Relaxed structures: NiSi

In NiSi, one Si atom in 16 was replaced by Zn or Bi. All runs used one cell of 32 atoms, in which the atoms and the lattice relaxed.

NiSi (Pmmn), relaxed in SG4 (VASP) (doubtful: the k-mesh, or the interpolation on it, may be too coarse):
{"group": "Pmmn", "origin": 2, "cell": {"a": 2.934, "b": 3.278, "c": 4.688}, "sites": [["Ni", "2a", 0.25, 0.25, 0.1563], ["Si", "2a", 0.25, 0.25, 0.657]]}

Zn substituting for Si in NiSi (Pmmn), 1 in 16, relaxed in r2SCAN (our DFT code) (doubtful: the k-mesh, or the interpolation on it, may be too coarse):
{"group": "Fmm2", "cell": {"a": 12.02, "b": 12.903, "c": 9.382}, "sites": [["Ni", "4a", 0, 0, 0.0689], ["Ni", "4a", 0, 0, 0.5844], ["Ni", "8b", 0.25, 0.25, 0.0811], ["Ni", "8c", 0, 0.2489, 0.5781], ["Ni", "8d", 0.2489, 0, 0.5782], ["Ni", "16e", 0.1266, 0.126, 0.9206], ["Ni", "16e", 0.1303, 0.1294, 0.4231], ["Si", "4a", 0, 0, 0.8277], ["Si", "8b", 0.25, 0.25, 0.3271], ["Si", "8c", 0, 0.2475, 0.329], ["Si", "8d", 0.2467, 0, 0.3285], ["Si", "16e", 0.1227, 0.1234, 0.1711], ["Si", "16e", 0.1251, 0.1249, 0.6717], ["Zn", "4a", 0, 0, 0.3287]]}

Zn substituting for Si in NiSi (Pmmn), 1 in 16, relaxed in PBEsol (our DFT code) (doubtful: the k-mesh, or the interpolation on it, may be too coarse):
{"group": "Fmm2", "cell": {"a": 12.025, "b": 12.861, "c": 9.39}, "sites": [["Ni", "4a", 0, 0, 0.069], ["Ni", "4a", 0, 0, 0.584], ["Ni", "8b", 0.25, 0.25, 0.0809], ["Ni", "8c", 0, 0.249, 0.5781], ["Ni", "8d", 0.2489, 0, 0.5782], ["Ni", "16e", 0.1265, 0.126, 0.9208], ["Ni", "16e", 0.1301, 0.1292, 0.4232], ["Si", "4a", 0, 0, 0.828], ["Si", "8b", 0.25, 0.25, 0.3275], ["Si", "8c", 0, 0.2477, 0.3296], ["Si", "8d", 0.247, 0, 0.3291], ["Si", "16e", 0.1227, 0.1233, 0.1707], ["Si", "16e", 0.1251, 0.125, 0.6712], ["Zn", "4a", 0, 0, 0.3287]]}

Zn substituting for Si in NiSi (Pmmn), 1 in 16, relaxed in SG4 (VASP) (doubtful: the k-mesh, or the interpolation on it, may be too coarse):
{"group": "Fmm2", "cell": {"a": 11.956, "b": 12.881, "c": 9.415}, "sites": [["Ni", "4a", 0, 0, 0.0687], ["Ni", "4a", 0, 0, 0.5835], ["Ni", "8b", 0.25, 0.25, 0.0806], ["Ni", "8c", 0, 0.249, 0.5777], ["Ni", "8d", 0.249, 0, 0.5779], ["Ni", "16e", 0.1264, 0.126, 0.9211], ["Ni", "16e", 0.1301, 0.1292, 0.4236], ["Si", "4a", 0, 0, 0.8276], ["Si", "8b", 0.25, 0.25, 0.3271], ["Si", "8c", 0, 0.2478, 0.329], ["Si", "8d", 0.247, 0, 0.3287], ["Si", "16e", 0.1228, 0.1234, 0.1711], ["Si", "16e", 0.1251, 0.1249, 0.6716], ["Zn", "4a", 0, 0, 0.3282]]}

Zn substituting for Si in NiSi (Pmmn), 1 in 16, relaxed in HSE06 (our DFT code) (doubtful: the k-mesh, or the interpolation on it, may be too coarse):
{"group": "Fmm2", "cell": {"a": 12.106, "b": 12.791, "c": 9.385}, "sites": [["Ni", "4a", 0, 0, 0.0688], ["Ni", "4a", 0, 0, 0.5855], ["Ni", "8b", 0.25, 0.25, 0.0817], ["Ni", "8c", 0, 0.2489, 0.5782], ["Ni", "8d", 0.2489, 0, 0.5783], ["Ni", "16e", 0.1264, 0.1262, 0.9204], ["Ni", "16e", 0.1302, 0.1294, 0.423], ["Si", "4a", 0, 0, 0.8286], ["Si", "8b", 0.25, 0.25, 0.328], ["Si", "8c", 0, 0.2472, 0.3299], ["Si", "8d", 0.2469, 0, 0.3295], ["Si", "16e", 0.123, 0.1235, 0.1698], ["Si", "16e", 0.1251, 0.1249, 0.6709], ["Zn", "4a", 0, 0, 0.3294]]}

Bi substituting for Si in NiSi (Pmmn), 1 in 16, relaxed in r2SCAN (our DFT code):
{"group": "Fmm2", "cell": {"a": 12.725, "b": 12.73, "c": 9.404}, "sites": [["Bi", "4a", 0, 0, 0.3353], ["Ni", "4a", 0, 0, 0.0676], ["Ni", "4a", 0, 0, 0.597], ["Ni", "8b", 0.25, 0.25, 0.0786], ["Ni", "8c", 0, 0.2486, 0.0787], ["Ni", "8d", 0.2486, 0, 0.0787], ["Ni", "16e", 0.1269, 0.1269, 0.9202], ["Ni", "16e", 0.1352, 0.1352, 0.4239], ["Si", "4a", 0, 0, 0.8326], ["Si", "8b", 0.25, 0.25, 0.324], ["Si", "8c", 0, 0.2472, 0.8281], ["Si", "8d", 0.2472, 0, 0.8281], ["Si", "16e", 0.1255, 0.1255, 0.6722], ["Si", "16e", 0.1308, 0.1308, 0.1675]]}

Bi substituting for Si in NiSi (Pmmn), 1 in 16, relaxed in PBEsol (our DFT code):
{"group": "Fmm2", "cell": {"a": 12.676, "b": 12.678, "c": 9.43}, "sites": [["Bi", "4a", 0, 0, 0.6641], ["Ni", "4a", 0, 0, 0.4032], ["Ni", "4a", 0, 0, 0.9321], ["Ni", "8b", 0.25, 0.25, 0.4212], ["Ni", "8c", 0, 0.2488, 0.9214], ["Ni", "8d", 0.2488, 0, 0.9214], ["Ni", "16e", 0.1269, 0.1269, 0.08], ["Ni", "16e", 0.1352, 0.1352, 0.5757], ["Si", "4a", 0, 0, 0.1671], ["Si", "8b", 0.25, 0.25, 0.1758], ["Si", "8c", 0, 0.2476, 0.1713], ["Si", "8d", 0.2476, 0, 0.1713], ["Si", "16e", 0.1254, 0.1254, 0.3283], ["Si", "16e", 0.1302, 0.1302, 0.8332]]}

Bi substituting for Si in NiSi (Pmmn), 1 in 16, relaxed in SG4 (VASP):
{"group": "Fmm2", "cell": {"a": 12.646, "b": 12.65, "c": 9.454}, "sites": [["Bi", "4a", 0, 0, 0.3353], ["Ni", "4a", 0, 0, 0.0678], ["Ni", "4a", 0, 0, 0.5959], ["Ni", "8b", 0.25, 0.25, 0.0785], ["Ni", "8c", 0, 0.2489, 0.0782], ["Ni", "8d", 0.2489, 0, 0.0782], ["Ni", "16e", 0.1269, 0.1269, 0.9204], ["Ni", "16e", 0.135, 0.135, 0.4248], ["Si", "4a", 0, 0, 0.8323], ["Si", "8b", 0.25, 0.25, 0.3239], ["Si", "8c", 0, 0.2477, 0.8281], ["Si", "8d", 0.2477, 0, 0.8281], ["Si", "16e", 0.1254, 0.1254, 0.6722], ["Si", "16e", 0.1302, 0.1302, 0.1673]]}

Bi substituting for Si in NiSi (Pmmn), 1 in 16, relaxed in HSE06 (our DFT code):
{"group": "Fmm2", "cell": {"a": 12.697, "b": 12.699, "c": 9.402}, "sites": [["Bi", "4a", 0, 0, 0.3342], ["Ni", "4a", 0, 0, 0.0673], ["Ni", "4a", 0, 0, 0.5957], ["Ni", "8b", 0.25, 0.25, 0.0789], ["Ni", "8c", 0, 0.2486, 0.079], ["Ni", "8d", 0.2487, 0, 0.079], ["Ni", "16e", 0.1266, 0.1266, 0.92], ["Ni", "16e", 0.1342, 0.1342, 0.4242], ["Si", "4a", 0, 0, 0.8324], ["Si", "8b", 0.25, 0.25, 0.3257], ["Si", "8c", 0, 0.2471, 0.8289], ["Si", "8d", 0.247, 0, 0.8289], ["Si", "16e", 0.1255, 0.1256, 0.6716], ["Si", "16e", 0.1306, 0.1306, 0.1666]]}
